Re2RuSn3 (Cmmm)

This crystal was derived from Mn2FeSn3 (Cmmm) by replacing Mn by Re, then replacing Fe by Ru.

Our DFT code relaxed the cell in r2SCAN, with our DFT code's soft PAW datasets, plane waves to 500 eV, Gaussian smearing of 0.1 eV. A copy was also relaxed with the hybrid HSE06 (our DFT code), PBEsol (our DFT code) and the machine-learned potential SevenNet-0.

Computing times, on virtual CPUs of a shared Intel Xeon server
Method | k-points | One run
r2SCAN (our DFT code) | 8×8×8 | 2.6 min on 1 CPU
r2SCAN (VASP) | 8×8×8 | not given
PBEsol (our DFT code) | 8×8×8 | 90 s on 1 CPU
r2SCAN-L (VASP) | 8×8×8 | not given
TPSS (VASP) | 8×8×8 | not given
HSE06 (our DFT code) | 7×7×7 | 2 min on 6 CPUs
SevenNet-0 | n/a | under 1 s on 1 CPU
One run is the wall time to compute the 6-atom cell from scratch, at fixed geometry with those k-points, plus any analysis of its bands, orbitals and charges, which differs between methods.

A machine-learned potential finds that this structure, once disturbed, distorts and gains at least 17 meV per atom. HSE06 tends to make a metal's bands too wide and its moments too large, so a GGA is often nearer to measurement. The density of states is a broadened average over interpolated bands, and can be 20% or more from the value at the Fermi level itself.

The crystal is orthorhombic (Cmmm). Its primitive cell in extended XYZ format, in Å:
6
Lattice="2.647 -5.0628 0 2.647 5.0628 0 0 0 4.4948" pbc="T T T"
Re 1.324 2.531 0
Re 1.324 -2.531 0
Ru 0 0 0
Sn 2.647 0 0
Sn 2.647 -3.486 2.247
Sn 2.647 3.486 2.247

Property | r2SCAN | HSE06 | PBEsol | SevenNet-0
Formation energy (eV/atom) | 0.314 | 0.269 | 0.293 | 0.145
Volume per atom (Å³) | 20.08 | 19.86 | 19.82 | 20.85
Bulk modulus (GPa) | n/a | n/a | 170 | 137
Density of states at E_F (states/eV per atom) | 0.93 | 0.60 | 1.02 | n/a
Shear modulus (GPa) | n/a | n/a | 55 | 18
Debye temperature from elasticity (K) | n/a | n/a | 270 | 155
Highest phonon at Γ (cm⁻¹) | 227 | 239 | 231 | 215

It has no band gap in r2SCAN, and the states at the Fermi level are mainly Re d and Ru d. It has none in HSE06 either.

At 0 K, r2SCAN finds it unstable, with imaginary vibration at the zone centre (down to 142i cm⁻¹). In r2SCAN it is unstable against its elements.